Relaxed structures: SrCd2As2

In strained SrCd2As2, one Sr atom in 6 was replaced by Na, Sc or La. All runs used one cell of 30 atoms, in which the atoms and the lattice normal to the strained plane relaxed.

Na substituting for Sr in SrCd2As2 (P-3m1), under +1.2% of biaxial strain in the (0001) plane (on the ordered crystal's own axes), 1 in 6, relaxed in PBEsol (Quantum ESPRESSO):
{"group": "P-31m", "cell": {"a": 7.785, "c": 14.538}, "sites": [["As", "6k", 0, 0.3327, 0.6243], ["As", "6k", 0, 0.3328, 0.1241], ["Cd", "6k", 0, 0.3335, 0.8194], ["Cd", "6k", 0, 0.3343, 0.315], ["Na", "1a", 0, 0, 0], ["Sr", "1b", 0, 0, 0.5], ["Sr", "2c", "1/3", "2/3", 0], ["Sr", "2d", "1/3", "2/3", 0.5]]}

Sc substituting for Sr in SrCd2As2 (P-3m1), under +1.2% of biaxial strain in the (0001) plane (on the ordered crystal's own axes), 1 in 6, relaxed in PBEsol (Quantum ESPRESSO):
{"group": "P-31m", "cell": {"a": 7.785, "c": 14.207}, "sites": [["As", "6k", 0, 0.3146, 0.1147], ["As", "6k", 0, 0.3369, 0.6273], ["Cd", "6k", 0, 0.3277, 0.3135], ["Cd", "6k", 0, 0.3408, 0.8228], ["Sc", "1a", 0, 0, 0], ["Sr", "1b", 0, 0, 0.5], ["Sr", "2c", "1/3", "2/3", 0], ["Sr", "2d", "1/3", "2/3", 0.5]]}

La substituting for Sr in SrCd2As2 (P-3m1), under +1.2% of biaxial strain in the (0001) plane (on the ordered crystal's own axes), 1 in 6, relaxed in PBEsol (Quantum ESPRESSO):
{"group": "P-31m", "cell": {"a": 7.785, "c": 14.414}, "sites": [["As", "6k", 0, 0.328, 0.1218], ["As", "6k", 0, 0.3341, 0.6258], ["Cd", "6k", 0, 0.3316, 0.3177], ["Cd", "6k", 0, 0.3345, 0.8188], ["La", "1a", 0, 0, 0], ["Sr", "1b", 0, 0, 0.5], ["Sr", "2c", "1/3", "2/3", 0], ["Sr", "2d", "1/3", "2/3", 0.5]]}
